Relaxed structures: CsHgF3

Hydrostatic pressure was applied to CsHgF3. The atoms and the lattice relaxed at each pressure.

CsHgF3 (Pm-3m), at 2.5 GPa, relaxed in r2SCAN (VASP):
{"group": "Pm-3m", "cell": {"a": 4.54}, "sites": [["Cs", "1a", 0, 0, 0], ["F", "3c", 0, 0.5, 0.5], ["Hg", "1b", 0.5, 0.5, 0.5]]}

CsHgF3 (Pm-3m), at 2.5 GPa, relaxed in PBEsol (Quantum ESPRESSO):
{"group": "Pm-3m", "cell": {"a": 4.517}, "sites": [["Cs", "1a", 0, 0, 0], ["F", "3c", 0, 0.5, 0.5], ["Hg", "1b", 0.5, 0.5, 0.5]]}

CsHgF3 (Pm-3m), at 5 GPa, relaxed in r2SCAN (VASP):
{"group": "Pm-3m", "cell": {"a": 4.493}, "sites": [["Cs", "1a", 0, 0, 0], ["F", "3c", 0, 0.5, 0.5], ["Hg", "1b", 0.5, 0.5, 0.5]]}

CsHgF3 (Pm-3m), at 5 GPa, relaxed in PBEsol (Quantum ESPRESSO):
{"group": "Pm-3m", "cell": {"a": 4.468}, "sites": [["Cs", "1a", 0, 0, 0], ["F", "3c", 0, 0.5, 0.5], ["Hg", "1b", 0.5, 0.5, 0.5]]}

CsHgF3 (Pm-3m), at 10 GPa, relaxed in r2SCAN (VASP):
{"group": "Pm-3m", "cell": {"a": 4.415}, "sites": [["Cs", "1a", 0, 0, 0], ["F", "3c", 0, 0.5, 0.5], ["Hg", "1b", 0.5, 0.5, 0.5]]}

CsHgF3 (Pm-3m), at 10 GPa, relaxed in PBEsol (Quantum ESPRESSO):
{"group": "Pm-3m", "cell": {"a": 4.39}, "sites": [["Cs", "1a", 0, 0, 0], ["F", "3c", 0, 0.5, 0.5], ["Hg", "1b", 0.5, 0.5, 0.5]]}
